Relaxed structures: TiVO4

One point defect at a time was put into TiVO4: O vacancy (next to 2 Ti and 1 V); Ti vacancy; V vacancy. The perfect cell has 24 atoms. Its lattice was held, and the atoms relaxed.

TiVO4 (Pmc21), spin-polarized, relaxed in r2SCAN:
{"group": "Pmc2_1", "cell": {"a": 3.701, "b": 8.923, "c": 5.8}, "sites": [["O", "2a", 0, 0.0248, 0.229], ["O", "2a", 0, 0.3357, 0.4524], ["O", "2b", 0.5, 0.1742, 0.5509], ["O", "2b", 0.5, 0.4784, 0.7607], ["Ti", "2a", 0, 0.1181, 0.4974], ["V", "2b", 0.5, 0.3867, 0.5095]]}

A neutral O vacancy (next to 2 Ti and 1 V) in TiVO4 (Pmc21), 24-atom cell, spin-polarized, relaxed in r2SCAN:
23
Lattice="-3.7014 0 -5.7996 3.7014 0 -5.7996 0 -8.9233 0" pbc="T T T"
O -0.33 -0.084 -10.044
O -0.028 -5.959 -8.869
Ti -0.018 -7.887 -8.661
V -1.851 -5.459 -8.61
O -1.851 -7.393 -8.254
O 1.851 -4.678 -7.261
O -1.851 -4.407 -7.273
O 0.299 -8.92 -7.185
V 1.851 -3.643 -5.85
O 0.138 -2.911 -5.915
O 3.563 -2.911 -5.915
V -1.851 -3.328 -5.807
Ti 0.043 -1.022 -5.755
Ti 3.658 -1.022 -5.755
O -1.851 -1.409 -5.71
O 1.851 -4.459 -4.344
O -1.851 -4.296 -4.331
O 0.33 -0.084 -4.244
O -1.851 -7.435 -3.138
O 0.028 -5.959 -3.07
V -1.851 -5.489 -3.058
Ti 0.018 -7.887 -2.862
O -0.299 -8.92 -1.385

A neutral Ti vacancy in TiVO4 (Pmc21), 24-atom cell, spin-polarized, relaxed in r2SCAN:
23
Lattice="-3.7014 0 -5.7996 3.7014 0 -5.7996 0 -8.9233 0" pbc="T T T"
Ti -0.012 -1.102 -11.484
O -0.051 -0.403 -9.89
V -1.692 -5.36 -8.782
Ti -0.073 -7.86 -8.644
O -0.047 -5.729 -8.502
O 1.778 -4.143 -7.516
O -1.931 -4.219 -7.448
O -0.121 -8.438 -7.142
V 1.947 -3.363 -5.964
O 1.778 -1.709 -5.977
V -1.63 -3.463 -5.875
O 3.632 -3.25 -5.794
O -1.858 -1.798 -5.844
O -0.005 -3.63 -5.695
O -2.066 -4.621 -4.488
O 1.973 -4.526 -4.422
O -0.042 -0.444 -3.713
O 1.728 -7.157 -3.119
O -1.848 -7.192 -3.026
V -1.709 -5.376 -3.009
O -0.06 -5.471 -2.943
Ti -0.044 -8.044 -2.787
O 0.012 -8.671 -1.03

A neutral Ti vacancy in TiVO4 (Pmc21), 24-atom cell, spin-polarized, relaxed in PBEsol:
23
Lattice="-3.7671 0 -5.8296 3.7671 0 -5.8296 0 -8.6954 0" pbc="T T T"
Ti -0.005 -1.082 -11.514
O -0.031 -0.413 -9.903
V -1.717 -5.231 -8.85
O 1.846 -7.02 -8.759
Ti -0.073 -7.673 -8.655
O -0.058 -5.518 -8.693
O 1.855 -4.094 -7.561
O -2.016 -4.189 -7.492
O -0.125 -8.247 -7.147
V 2.015 -3.299 -5.973
O -0.01 -3.51 -5.9
V -1.64 -3.383 -5.935
O 3.701 -3.215 -5.893
O -1.921 -1.725 -5.853
O 1.845 -1.646 -5.902
O -2.044 -4.448 -4.525
O 1.906 -4.341 -4.462
O -0.075 -0.359 -3.719
O 1.788 -7.01 -3.052
O -0.055 -5.428 -3.045
V -1.707 -5.237 -3.036
Ti -0.057 -7.765 -2.741
O -0.001 -8.43 -1.001

A neutral V vacancy in TiVO4 (Pmc21), 24-atom cell, spin-polarized, relaxed in r2SCAN:
23
Lattice="-3.7014 0 -5.7996 3.7014 0 -5.7996 0 -8.9233 0" pbc="T T T"
Ti 0.078 -1.006 -11.442
O -0.057 -0.286 -9.809
O -0.009 -5.912 -8.664
O -1.851 -7.417 -8.604
Ti -0.005 -7.912 -8.523
O -1.851 -4.146 -8.093
O 1.851 -4.234 -7.541
O 0.03 -8.535 -6.872
O 1.851 -1.182 -6.287
V 1.851 -3.746 -5.866
O -1.851 -1.378 -5.871
Ti -0.078 -1.006 -5.642
O 0.45 -2.916 -5.46
O 3.252 -2.916 -5.46
O 1.851 -5.191 -4.867
O -1.851 -4.819 -4.46
O 0.057 -0.286 -4.009
V 1.851 -5.485 -3.121
O -1.851 -7.397 -3.027
V -1.851 -5.489 -3.046
O 0.009 -5.912 -2.864
Ti 0.005 -7.912 -2.724
O -0.03 -8.535 -1.072

A neutral V vacancy in TiVO4 (Pmc21), 24-atom cell, spin-polarized, relaxed in PBEsol:
23
Lattice="-3.7671 0 -5.8296 3.7671 0 -5.8296 0 -8.6954 0" pbc="T T T"
O -0.125 -0.093 -10.05
O -0.001 -5.699 -8.717
Ti -0.009 -7.679 -8.639
O -1.884 -7.184 -8.497
O -1.884 -3.989 -8.048
O 1.884 -4.103 -7.49
O 0.105 -8.581 -7.131
O 1.884 -1.421 -6.198
V 1.884 -3.529 -5.858
O -1.884 -1.334 -5.843
Ti -3.683 -1.051 -5.715
Ti -0.084 -1.051 -5.715
O 0.368 -2.907 -5.341
O 3.399 -2.907 -5.341
O 1.884 -4.973 -4.823
O -1.884 -4.602 -4.423
O 0.125 -0.093 -4.221
V 1.884 -5.305 -3.092
O -1.884 -7.196 -3.023
V -1.884 -5.311 -3.023
O 0.001 -5.699 -2.887
Ti 0.009 -7.679 -2.809
O -0.105 -8.581 -1.301
